Relaxed structures: InTe

In InTe, one In atom in 16 was replaced by Ge, Sn or Pb. All runs used one cell of 32 atoms, in which the atoms and the lattice relaxed.

InTe (Fm-3m), relaxed in HISS (our DFT code):
{"group": "Fm-3m", "cell": {"a": 6.188}, "sites": [["In", "4a", 0, 0, 0], ["Te", "4b", 0, 0, 0.5]]}

Ge substituting for In in InTe (Fm-3m), 1 in 16, relaxed in r2SCAN (our DFT code):
{"group": "Im-3m", "cell": {"a": 12.429}, "sites": [["Ge", "2a", 0, 0, 0], ["In", "6b", 0, 0, 0.5], ["In", "24h", 0, 0.2495, 0.2495], ["Te", "8c", 0.25, 0.25, 0.25], ["Te", "12d", 0, 0.25, 0.5], ["Te", "12e", 0, 0, 0.2452]]}

Ge substituting for In in InTe (Fm-3m), 1 in 16, relaxed in PBEsol (our DFT code):
{"group": "Im-3m", "cell": {"a": 12.286}, "sites": [["Ge", "2a", 0, 0, 0], ["In", "6b", 0, 0, 0.5], ["In", "24h", 0, 0.2495, 0.2495], ["Te", "8c", 0.25, 0.25, 0.25], ["Te", "12d", 0, 0.25, 0.5], ["Te", "12e", 0, 0, 0.2447]]}

Ge substituting for In in InTe (Fm-3m), 1 in 16, relaxed in HSE06 (our DFT code):
{"group": "Im-3m", "cell": {"a": 12.396}, "sites": [["Ge", "2a", 0, 0, 0], ["In", "6b", 0, 0, 0.5], ["In", "24h", 0, 0.2495, 0.2495], ["Te", "8c", 0.25, 0.25, 0.25], ["Te", "12d", 0, 0.25, 0.5], ["Te", "12e", 0, 0, 0.2446]]}

Ge substituting for In in InTe (Fm-3m), 1 in 16, relaxed in HISS (our DFT code):
{"group": "Im-3m", "cell": {"a": 12.351}, "sites": [["Ge", "2a", 0, 0, 0], ["In", "6b", 0, 0, 0.5], ["In", "24h", 0, 0.2495, 0.2495], ["Te", "8c", 0.25, 0.25, 0.25], ["Te", "12d", 0, 0.25, 0.5], ["Te", "12e", 0, 0, 0.2452]]}

Sn substituting for In in InTe (Fm-3m), 1 in 16, relaxed in r2SCAN (our DFT code):
{"group": "Im-3m", "cell": {"a": 12.476}, "sites": [["In", "6b", 0, 0, 0.5], ["In", "24h", 0, 0.2502, 0.2502], ["Sn", "2a", 0, 0, 0], ["Te", "8c", 0.25, 0.25, 0.25], ["Te", "12d", 0, 0.25, 0.5], ["Te", "12e", 0, 0, 0.2515]]}

Sn substituting for In in InTe (Fm-3m), 1 in 16, relaxed in PBEsol (our DFT code):
{"group": "Im-3m", "cell": {"a": 12.332}, "sites": [["In", "6b", 0, 0, 0.5], ["In", "24h", 0, 0.2501, 0.2501], ["Sn", "2a", 0, 0, 0], ["Te", "8c", 0.25, 0.25, 0.25], ["Te", "12d", 0, 0.25, 0.5], ["Te", "12e", 0, 0, 0.2514]]}

Sn substituting for In in InTe (Fm-3m), 1 in 16, relaxed in HSE06 (our DFT code):
{"group": "Im-3m", "cell": {"a": 12.443}, "sites": [["In", "6b", 0, 0, 0.5], ["In", "24h", 0, 0.2501, 0.2501], ["Sn", "2a", 0, 0, 0], ["Te", "8c", 0.25, 0.25, 0.25], ["Te", "12d", 0, 0.25, 0.5], ["Te", "12e", 0, 0, 0.2514]]}

Sn substituting for In in InTe (Fm-3m), 1 in 16, relaxed in HISS (our DFT code):
{"group": "Im-3m", "cell": {"a": 12.397}, "sites": [["In", "6b", 0, 0, 0.5], ["In", "24h", 0, 0.2502, 0.2502], ["Sn", "2a", 0, 0, 0], ["Te", "8c", 0.25, 0.25, 0.25], ["Te", "12d", 0, 0.25, 0.5], ["Te", "12e", 0, 0, 0.2517]]}

Pb substituting for In in InTe (Fm-3m), 1 in 16, relaxed in r2SCAN (our DFT code):
{"group": "Im-3m", "cell": {"a": 12.5}, "sites": [["In", "6b", 0, 0, 0.5], ["In", "24h", 0, 0.2504, 0.2504], ["Pb", "2a", 0, 0, 0], ["Te", "8c", 0.25, 0.25, 0.25], ["Te", "12d", 0, 0.25, 0.5], ["Te", "12e", 0, 0, 0.2546]]}

Pb substituting for In in InTe (Fm-3m), 1 in 16, relaxed in PBEsol (our DFT code):
{"group": "Im-3m", "cell": {"a": 12.353}, "sites": [["In", "6b", 0, 0, 0.5], ["In", "24h", 0, 0.2503, 0.2503], ["Pb", "2a", 0, 0, 0], ["Te", "8c", 0.25, 0.25, 0.25], ["Te", "12d", 0, 0.25, 0.5], ["Te", "12e", 0, 0, 0.2546]]}

Pb substituting for In in InTe (Fm-3m), 1 in 16, relaxed in HSE06 (our DFT code):
{"group": "Im-3m", "cell": {"a": 12.467}, "sites": [["In", "6b", 0, 0, 0.5], ["In", "24h", 0, 0.2504, 0.2504], ["Pb", "2a", 0, 0, 0], ["Te", "8c", 0.25, 0.25, 0.25], ["Te", "12d", 0, 0.25, 0.5], ["Te", "12e", 0, 0, 0.2545]]}

Pb substituting for In in InTe (Fm-3m), 1 in 16, relaxed in HISS (our DFT code):
{"group": "Im-3m", "cell": {"a": 12.419}, "sites": [["In", "6b", 0, 0, 0.5], ["In", "24h", 0, 0.2505, 0.2505], ["Pb", "2a", 0, 0, 0], ["Te", "8c", 0.25, 0.25, 0.25], ["Te", "12d", 0, 0.25, 0.5], ["Te", "12e", 0, 0, 0.2547]]}

Pb substituting for In in InTe (Fm-3m), 1 in 16, relaxed in LDA (CP2K):
{"group": "Im-3m", "cell": {"a": 12.271}, "sites": [["In", "6b", 0, 0, 0.5], ["In", "24h", 0, 0.2502, 0.2502], ["Pb", "2a", 0, 0, 0], ["Te", "8c", 0.25, 0.25, 0.25], ["Te", "12d", 0, 0.25, 0.5], ["Te", "12e", 0, 0, 0.2537]]}
